Relaxed structures: Y4SnPTe2

The P and Te atoms of Y4SnPTe2 were arranged in different patterns on the sites that they share. All patterns used one cell of 16 atoms with 6 of these sites, and the atoms and the lattice relaxed.

Y4SnPTe2 (P2/m), P2/m order with 46% unlike pairs, relaxed in r2SCAN:
{"group": "P2/m", "cell": {"a": 7.415, "b": 4.267, "c": 7.521, "beta": 109.12}, "sites": [["P", "1e", 0.5, 0.5, 0], ["Sn", "1a", 0, 0, 0], ["Te", "1f", 0, 0.5, 0.5], ["Te", "1g", 0.5, 0, 0.5], ["Y", "2m", 0.2703, 0, 0.7812], ["Y", "2n", 0.2535, 0.5, 0.2276]]}

Y4SnPTe2 (P2/m), P2/m order with 46% unlike pairs, relaxed in PBEsol:
{"group": "P2/m", "cell": {"a": 7.318, "b": 4.198, "c": 7.406, "beta": 109.07}, "sites": [["P", "1e", 0.5, 0.5, 0], ["Sn", "1a", 0, 0, 0], ["Te", "1f", 0, 0.5, 0.5], ["Te", "1g", 0.5, 0, 0.5], ["Y", "2m", 0.2713, 0, 0.7798], ["Y", "2n", 0.2557, 0.5, 0.2303]]}

Y4SnPTe2 (Imma), C2/m order with 62% unlike pairs, relaxed in PBEsol:
{"group": "Imma", "cell": {"a": 8.473, "b": 12.001, "c": 8.477}, "sites": [["P", "4b", 0, 0, 0.5], ["Sn", "4d", 0.25, 0.25, 0.75], ["Te", "4a", 0, 0, 0], ["Te", "4c", 0.25, 0.25, 0.25], ["Y", "4e", 0, 0.25, 0.5064], ["Y", "4e", 0, 0.25, 0.9921], ["Y", "8g", 0.25, 0.0043, 0.75]]}

Y4SnPTe2 (Cmmm), P2/m order with 62% unlike pairs, relaxed in r2SCAN:
{"group": "Cmmm", "cell": {"a": 8.651, "b": 12.091, "c": 4.249}, "sites": [["P", "2b", 0, 0.5, 0], ["Sn", "2a", 0, 0, 0], ["Te", "4f", 0.25, 0.25, 0.5], ["Y", "4h", 0.2339, 0.5, 0.5], ["Y", "4i", 0, 0.258, 0]]}

Y4SnPTe2 (Cmmm), P2/m order with 62% unlike pairs, relaxed in PBEsol:
{"group": "Cmmm", "cell": {"a": 8.631, "b": 11.936, "c": 4.13}, "sites": [["P", "2b", 0, 0.5, 0], ["Sn", "2a", 0, 0, 0], ["Te", "4f", 0.25, 0.25, 0.5], ["Y", "4h", 0.2289, 0.5, 0.5], ["Y", "4i", 0, 0.2606, 0]]}

Y4SnPTe2 (Imma), C2/m order with 46% unlike pairs, relaxed in r2SCAN:
{"group": "Imma", "cell": {"a": 8.54, "b": 8.654, "c": 12.165}, "sites": [["P", "4c", 0.25, 0.25, 0.25], ["Sn", "4a", 0, 0, 0], ["Te", "4b", 0, 0, 0.5], ["Te", "4d", 0.25, 0.25, 0.75], ["Y", "8h", 0, 0.0255, 0.2448], ["Y", "8i", 0.2407, 0.25, 0.0129]]}

Y4SnPTe2 (Imma), C2/m order with 46% unlike pairs, relaxed in PBEsol:
{"group": "Imma", "cell": {"a": 8.404, "b": 8.536, "c": 11.989}, "sites": [["P", "4d", 0.25, 0.25, 0.75], ["Sn", "4a", 0, 0, 0], ["Te", "4b", 0, 0, 0.5], ["Te", "4c", 0.25, 0.25, 0.25], ["Y", "8h", 0, 0.0253, 0.7539], ["Y", "8i", 0.2431, 0.25, 0.9872]]}
